Relaxed structures: TaNbC2

In TaNbC2, one Nb atom in 8 was replaced by Mo, Hf or Bi. All runs used one cell of 32 atoms, in which the atoms and the lattice relaxed.

TaNbC2 (P-3m1), relaxed in PBE (VASP):
{"group": "P-3m1", "cell": {"a": 3.708, "c": 8.869}, "sites": [["C", "2d", "1/3", "2/3", 0.1258], ["C", "2d", "1/3", "2/3", 0.6241], ["Nb", "2d", "1/3", "2/3", 0.8754], ["Ta", "2d", "1/3", "2/3", 0.3746]]}

Mo substituting for Nb in TaNbC2 (P-3m1), 1 in 8, relaxed in PBE (VASP):
{"group": "P3m1", "cell": {"a": 7.405, "c": 8.848}, "sites": [["C", "1a", 0, 0, 0.2215], ["C", "1a", 0, 0, 0.7212], ["C", "1c", "2/3", "1/3", 0.4705], ["C", "1c", "2/3", "1/3", 0.9721], ["C", "3d", 0.0002, 0.5001, 0.2219], ["C", "3d", 0.0002, 0.5001, 0.7207], ["C", "3d", 0.164, 0.3279, 0.9719], ["C", "3d", 0.1669, 0.3338, 0.4704], ["Mo", "1a", 0, 0, 0.9705], ["Nb", "1c", "2/3", "1/3", 0.7207], ["Nb", "3d", 0.1663, 0.3327, 0.723], ["Nb", "3d", 0.5003, 0.0007, 0.9708], ["Ta", "1a", 0, 0, 0.4718], ["Ta", "1c", "2/3", "1/3", 0.2219], ["Ta", "3d", 0, 0.5, 0.4717], ["Ta", "3d", 0.1663, 0.3326, 0.2196]]}

Hf substituting for Nb in TaNbC2 (P-3m1), 1 in 8, relaxed in PBE (VASP):
{"group": "P3m1", "cell": {"a": 7.432, "c": 8.888}, "sites": [["C", "1a", 0, 0, 0.2228], ["C", "1a", 0, 0, 0.7193], ["C", "1c", "2/3", "1/3", 0.4702], ["C", "1c", "2/3", "1/3", 0.9723], ["C", "3d", 0.166, 0.3321, 0.4702], ["C", "3d", 0.1717, 0.3434, 0.9726], ["C", "3d", 0.5001, 0.0001, 0.7198], ["C", "3d", 0.5002, 0.0004, 0.2227], ["Hf", "1a", 0, 0, 0.9705], ["Nb", "1c", "2/3", "1/3", 0.7241], ["Nb", "3d", 0.0005, 0.5002, 0.9705], ["Nb", "3d", 0.1673, 0.3345, 0.7195], ["Ta", "1a", 0, 0, 0.4721], ["Ta", "1c", "2/3", "1/3", 0.2183], ["Ta", "3d", 0.1673, 0.3346, 0.2228], ["Ta", "3d", 0.5002, 0.0004, 0.4719]]}

Bi substituting for Nb in TaNbC2 (P-3m1), 1 in 8, relaxed in PBE (VASP):
{"group": "P3m1", "cell": {"a": 7.466, "c": 8.999}, "sites": [["Bi", "1a", 0, 0, 0.9683], ["C", "1a", 0, 0, 0.2308], ["C", "1a", 0, 0, 0.7095], ["C", "1c", "2/3", "1/3", 0.4701], ["C", "1c", "2/3", "1/3", 0.9728], ["C", "3d", 0.1651, 0.3302, 0.4703], ["C", "3d", 0.1807, 0.3615, 0.9735], ["C", "3d", 0.5006, 0.0012, 0.7192], ["C", "3d", 0.5009, 0.0019, 0.2234], ["Nb", "1c", "2/3", "1/3", 0.7241], ["Nb", "3d", 0.0016, 0.5008, 0.9707], ["Nb", "3d", 0.1687, 0.3374, 0.7119], ["Ta", "1a", 0, 0, 0.4719], ["Ta", "1c", "2/3", "1/3", 0.2184], ["Ta", "3d", 0.1688, 0.3375, 0.2305], ["Ta", "3d", 0.5003, 0.0005, 0.4719]]}
